Cr7CdO12 (Im-3)

The starting structure is that of Mn7CdO12 (Im-3), with Mn replaced by Cr.

Method
VASP relaxed the atoms and the lattice in PBE+U, with PBE PAW potentials (O, Cr_pv, Cd), a 520 eV cutoff, Gaussian smearing of 0.05 eV, U = 3.7 eV on Cr d and 4×4×4 k-points along the computed cell's own vectors. r2SCAN was run once at that geometry, with no U, from the same starting spins. Its potential for Cr has the 3p shell in the core. The spins are collinear and spin–orbit coupling is left out, so no moment has an orbital part. An atom's moment is the part within a sphere round it, so the atoms' moments needn't add up to the cell's. In a test, such moments on V to Ni lay typically 0.2 to 0.4 μB from measured ordered moments. In a test, a search of spin orders like the one below ended with antiparallel spins for three in four known antiferromagnets, and with parallel ones for seven in eight ferromagnets.

Computing times, on virtual CPUs of a shared Intel Xeon server
Method | k-points | Work | Runs | Total CPU time
PBE+U (VASP) | 4×4×4 | 1 cell of 20 atoms, relaxed | 5 | 1.7 h
r2SCAN (VASP) | 4×4×4 | 1 cell of 20 atoms, fixed geometry | 1 | 13 min
A total includes any relaxation, mostly from another method's geometry, and further runs for band edges, spin states, other properties or references, whose cells and meshes can differ.

A machine-learned potential finds that the relaxed structure, once disturbed, distorts and gains about 54 meV per atom or more. In a metal, r2SCAN tends to overstate moments. The PBE+U formation energy is against the pure elements, each relaxed by the same method but with no U on Cr. It includes the fitted corrections of Wang et al. (2021) that the Materials Project uses: −0.687 eV for each O and −1.999 eV for each Cr. In a test on known compounds, such values lay typically 0.05 eV per atom from measured enthalpies, and over 0.18 in one case of ten. It doesn't show whether the crystal is stable against other compounds.

Structure
The crystal is cubic (Im-3). Its 20-atom cell in JSON:
{"lattice_angstrom": [[-3.7379, 3.7379, 3.7379], [3.7379, -3.7379, 3.7379], [3.7379, 3.7379, -3.7379]], "species": ["O", "O", "O", "O", "O", "O", "O", "O", "O", "O", "O", "O", "Cr", "Cr", "Cr", "Cr", "Cr", "Cr", "Cr", "Cd"], "fractional": [[0.183, 0.8717, 0.6887], [0.817, 0.1283, 0.3113], [0.817, 0.5057, 0.6887], [0.183, 0.4943, 0.3113], [0.8717, 0.6887, 0.183], [0.1283, 0.3113, 0.817], [0.5057, 0.6887, 0.817], [0.4943, 0.3113, 0.183], [0.6887, 0.183, 0.8717], [0.3113, 0.817, 0.1283], [0.6887, 0.817, 0.5057], [0.3113, 0.183, 0.4943], [0.5, 0.0, 0.5], [0.0, 0.5, 0.5], [0.5, 0.5, 0.0], [0.0, 0.0, 0.5], [0.5, 0.0, 0.0], [0.0, 0.5, 0.0], [0.5, 0.5, 0.5], [0.0, 0.0, 0.0]]}

Spin moments in μB, in the same order of atoms:
PBE+U: −0.10 −0.10 −0.10 −0.10 −0.10 −0.10 −0.10 −0.10 −0.10 −0.10 −0.10 −0.10 3.06 3.06 3.06 2.85 2.85 2.85 2.85 0.03
r2SCAN: −0.06 −0.06 −0.06 −0.06 −0.06 −0.06 −0.06 −0.06 −0.06 −0.06 −0.06 −0.06 3.03 3.03 3.03 2.74 2.74 2.74 2.74 0.03

Results
Net spin moment of the 20-atom cell: PBE+U gives 20.00 μB, r2SCAN gives 19.99 μB
Formation energy: PBE+U gives −2.036 eV/atom
Volume: PBE+U gives 10.45 Å³ per atom

In PBE+U the state given has parallel spins, and no gap or one of under 0.1 eV. Its spins started with sizes of 4 μB on Cr. The crystal was first relaxed from a start with parallel spins, and two other patterns of signs were then tried at that geometry. The first state is the one given. The nearest other had antiparallel spins that don't cancel, with a net moment of 2.00 μB for this cell, and lay 42 meV per atom of Cr above it. An order that wasn't tried may lie lower. The relaxation kept the symmetry of the atoms and their starting spins. Any distortions of under 0.02 Å were then averaged out.